Orthorhombic TiCo2B4 from first principles

The starting structure is a calculated one from the Alexandria database (agm005966537).

How was it computed?
Structure relaxed by r2SCAN in the program VASP. Also run on that structure: PBEsol+SOC (VASP) and RPA@r2SCAN (VASP). Relaxed separately: PBEsol (GPAW).

Computing times, on virtual CPUs of a shared Intel Xeon server
Method | k-points | One run
r2SCAN (VASP) | 12×12×12 | not given
r2SCAN (GPAW) | 12×12×12 | 12 min on 8 CPUs
PBEsol (GPAW) | 12×12×12 | 4.5 min on 8 CPUs
PBEsol+SOC (VASP) | 12×12×12 | not given
MS-PBEl (VASP) | 12×12×12 | not given
revTPSS (VASP) | 12×12×12 | not given
RPA@r2SCAN (VASP) | n/a | not given
PBEsol+DMFT (w2dynamics) | 12×12×12 | not given
One run is the wall time to compute the 7-atom cell from scratch, at fixed geometry with those k-points, plus any analysis of its bands, orbitals and charges, which differs between methods. The RPA's time for a cell covers about twenty starts of its program, on the primitive cell and several k-meshes, which count as one run. DMFT's k-points and times are for primitive cells, which can have fewer atoms, and one run covers its bands and all the iterations of its loop.

The properties listed below are for a state with no moment on Co. The RPA's numerical error is about 5 meV per atom in a crystal with a clear gap and 15 in one without, or at times three times that, so it doesn't resolve smaller differences. Its formation energies count from magnetic elements whose own energies can be 0.1 to 0.2 eV per atom off. The density of states is a broadened average over interpolated bands, and can be 20% or more from the value at the Fermi level itself.

Where are the atoms?
data_TiCo2B4
_symmetry_space_group_name_H-M 'Immm'
_symmetry_Int_Tables_number 71
_cell_length_a 2.989
_cell_length_b 3.071
_cell_length_c 12.26
_cell_angle_alpha 90
_cell_angle_beta 90
_cell_angle_gamma 90
loop_
_atom_site_label
_atom_site_fract_x
_atom_site_fract_y
_atom_site_fract_z
B1 0 0 0.4267
B2 0 0.5 0.1503
Ti1 0 0 0
Co1 0.5 0 0.1857

What is known of its stability?
At 0 K, the machine-learned potential PET-OMat-S finds no imaginary vibration in a supercell of 28 atoms.

What does the calculation predict?
Property | r2SCAN | PBEsol | PBEsol+SOC | RPA@r2SCAN
Formation energy (eV/atom) | −0.592 | −0.688 | n/a | −0.545
Volume per atom (Å³) | 8.04 | 7.96 | n/a | n/a
Density of states at E_F (states/eV per atom) | 0.38 | 0.45 | 0.45 | n/a

It has no band gap in r2SCAN, and the states at the Fermi level are mainly Co d. Dynamical mean-field theory (PBEsol+DMFT in w2dynamics; U = 7.3 eV and J = 0.88 eV on Co d; U = 3.7 eV and J = 0.57 eV on Ti d) describes the paramagnet at 600 K. Such results depend on U and J. The paramagnet is a Fermi liquid. It has a mass enhancement of 1.3 and no large unscreened d moment.